CaFe2ZrO6 (R32)

This crystal was derived from SrAl2HfO6 (R32; itself made from LaAlO3 by substitution) by replacing Hf by Zr, then replacing Sr by Ca, then replacing Al by Fe.

Method
PBEsol: plane-wave DFT (VASP), gave the structure
MACE-MPA-0: machine-learned potential, relaxed for itself

Computing times, on virtual CPUs of a shared server
Method | k-points | One run
PBEsol (VASP) | 8×8×8 | 4.6 min on 2 CPUs
MACE-MPA-0 | n/a | under 1 s on 1 CPU
One run is the wall time to compute the 10-atom cell from scratch, at fixed geometry with those k-points, plus any analysis of its bands, orbitals and charges, which differs between methods.

A machine-learned potential finds that this structure, once disturbed, distorts and gains at least 71 meV per atom. The density of states is a broadened average over interpolated bands, and can be 20% or more from the value at the Fermi level itself. PBEsol often misses the gap of magnetic compounds like this one. Bulk CaFe2ZrO6 was computed with parallel spins. At its relaxed geometry under PBEsol, the lower of two antiparallel starts ends about 85 meV per magnetic atom higher, and no other order was tried.

Structure
{"space_group": "R32 (No. 155, hexagonal axes)", "abc_angstrom": [5.329, 5.329, 12.47], "angles": [90, 90, 120], "sites": [["O", "9d", 0, 0.3818, 0], ["O", "9e", 0, 0.5761, 0.5], ["Fe", "6c", 0, 0, 0.2479], ["Ca", "3b", 0, 0, 0.5], ["Zr", "3a", 0, 0, 0]]}

Properties
Formation energy (eV/atom): PBEsol gives −2.230
Spin moment per atom (μB): PBEsol gives 0.57
Volume per atom (Å³): PBEsol gives 10.22, MACE-MPA-0 gives 11.45
Density of states at E_F (states/eV per atom): PBEsol gives 0.50

It has no band gap in PBEsol, and the states at the Fermi level are mainly Fe d.

Stability
At 0 K, MACE-MPA-0 finds it unstable, with imaginary vibration at the zone centre (down to 241i cm⁻¹).